Relaxed structures: HgZnSSe

In HgZnSSe, one Zn atom in 9 was replaced by Al, Cu or Bi. All runs used one cell of 36 atoms, in which the atoms and the lattice relaxed.

HgZnSSe (P3m1), relaxed in r2SCAN (VASP):
{"group": "P3m1", "cell": {"a": 4.087, "c": 6.738}, "sites": [["Hg", "1c", "2/3", "1/3", 0.9991], ["S", "1b", "1/3", "2/3", 0.852], ["Se", "1c", "2/3", "1/3", 0.3914], ["Zn", "1b", "1/3", "2/3", 0.5074]]}

Al substituting for Zn in HgZnSSe (P3m1), 1 in 9, relaxed in r2SCAN (VASP):
{"group": "R3m", "cell": {"a": 12.286, "c": 20.381}, "sites": [["Al", "3a", 0, 0, 0.2823], ["Hg", "9b", 0.1055, 0.5527, 0.1114], ["Hg", "9b", 0.1098, 0.2196, 0.1092], ["Hg", "9b", 0.1109, 0.2218, 0.7771], ["S", "3a", 0, 0, 0.06], ["S", "3a", 0, 0, 0.3919], ["S", "3a", 0, 0, 0.728], ["S", "18c", 0.0003, 0.334, 0.7283], ["Se", "9b", 0.1087, 0.2173, 0.2426], ["Se", "9b", 0.1109, 0.2218, 0.9075], ["Se", "9b", 0.1111, 0.2221, 0.5748], ["Zn", "3a", 0, 0, 0.6144], ["Zn", "3a", 0, 0, 0.946], ["Zn", "18c", 0.0001, 0.3307, 0.9483]]}

Al substituting for Zn in HgZnSSe (P3m1), 1 in 9, relaxed in PBEsol (VASP):
{"group": "R3m", "cell": {"a": 12.224, "c": 20.187}, "sites": [["Al", "3a", 0, 0, 0.2819], ["Hg", "9b", 0.1059, 0.553, 0.1108], ["Hg", "9b", 0.1101, 0.2201, 0.1087], ["Hg", "9b", 0.1109, 0.2217, 0.7768], ["S", "3a", 0, 0, 0.0611], ["S", "3a", 0, 0, 0.3931], ["S", "3a", 0, 0, 0.7289], ["S", "18c", 0.0001, 0.3329, 0.0623], ["Se", "9b", 0.1095, 0.219, 0.2421], ["Se", "9b", 0.1108, 0.2216, 0.9076], ["Se", "9b", 0.111, 0.222, 0.5747], ["Zn", "3a", 0, 0, 0.6146], ["Zn", "3a", 0, 0, 0.9463], ["Zn", "18c", 0.0028, 0.3359, 0.6147]]}

Cu substituting for Zn in HgZnSSe (P3m1), 1 in 9, spin-polarized, relaxed in r2SCAN (VASP):
{"group": "R3m", "cell": {"a": 12.21, "c": 20.238}, "sites": [["Cu", "3a", 0, 0, 0.2813], ["Hg", "9b", 0.1091, 0.2183, 0.4445], ["Hg", "9b", 0.1102, 0.5551, 0.4441], ["Hg", "9b", 0.1108, 0.5554, 0.7792], ["S", "3a", 0, 0, 0.0616], ["S", "3a", 0, 0, 0.3922], ["S", "3a", 0, 0, 0.7285], ["S", "18c", 0, 0.3325, 0.3947], ["Se", "9b", 0.109, 0.2181, 0.2419], ["Se", "9b", 0.1108, 0.5554, 0.5745], ["Se", "9b", 0.1109, 0.5555, 0.2415], ["Zn", "3a", 0, 0, 0.6138], ["Zn", "3a", 0, 0, 0.9471], ["Zn", "18c", 0.0009, 0.3318, 0.28]]}

Cu substituting for Zn in HgZnSSe (P3m1), 1 in 9, spin-polarized, relaxed in PBEsol (VASP):
{"group": "R3m", "cell": {"a": 12.14, "c": 20.058}, "sites": [["Cu", "3a", 0, 0, 0.9479], ["Hg", "9b", 0.1091, 0.2182, 0.1107], ["Hg", "9b", 0.1102, 0.5551, 0.1103], ["Hg", "9b", 0.1106, 0.5553, 0.4454], ["S", "3a", 0, 0, 0.059], ["S", "3a", 0, 0, 0.3957], ["S", "3a", 0, 0, 0.7289], ["S", "18c", 0.0001, 0.3325, 0.062], ["Se", "9b", 0.1084, 0.2168, 0.9086], ["Se", "9b", 0.1106, 0.5553, 0.2412], ["Se", "9b", 0.1109, 0.5555, 0.9082], ["Zn", "3a", 0, 0, 0.2804], ["Zn", "3a", 0, 0, 0.6138], ["Zn", "18c", 0.0013, 0.3317, 0.9465]]}

Bi substituting for Zn in HgZnSSe (P3m1), 1 in 9, relaxed in r2SCAN (VASP):
{"group": "R3m", "cell": {"a": 12.476, "c": 20.265}, "sites": [["Bi", "3a", 0, 0, 0.9294], ["Hg", "9b", 0.1039, 0.5519, 0.4367], ["Hg", "9b", 0.1098, 0.2196, 0.4468], ["Hg", "9b", 0.11, 0.555, 0.7779], ["S", "3a", 0, 0, 0.0602], ["S", "3a", 0, 0, 0.3978], ["S", "3a", 0, 0, 0.734], ["S", "18c", 0.0035, 0.3367, 0.0629], ["Se", "9b", 0.0748, 0.5374, 0.57], ["Se", "9b", 0.1099, 0.2199, 0.2427], ["Se", "9b", 0.1105, 0.2211, 0.5784], ["Zn", "3a", 0, 0, 0.2833], ["Zn", "3a", 0, 0, 0.6177], ["Zn", "18c", 0.0086, 0.3344, 0.2822]]}

Bi substituting for Zn in HgZnSSe (P3m1), 1 in 9, relaxed in PBEsol (VASP):
{"group": "R3m", "cell": {"a": 12.398, "c": 20.071}, "sites": [["Bi", "3a", 0, 0, 0.2614], ["Hg", "9b", 0.1045, 0.5522, 0.7709], ["Hg", "9b", 0.1096, 0.2192, 0.7798], ["Hg", "9b", 0.1103, 0.5551, 0.1096], ["S", "3a", 0, 0, 0.0684], ["S", "3a", 0, 0, 0.394], ["S", "3a", 0, 0, 0.7312], ["S", "18c", 0.0004, 0.3301, 0.7303], ["Se", "9b", 0.0737, 0.5369, 0.9038], ["Se", "9b", 0.1098, 0.2197, 0.5751], ["Se", "9b", 0.1103, 0.2206, 0.9117], ["Zn", "3a", 0, 0, 0.6158], ["Zn", "3a", 0, 0, 0.9514], ["Zn", "18c", 0.0096, 0.3348, 0.6156]]}
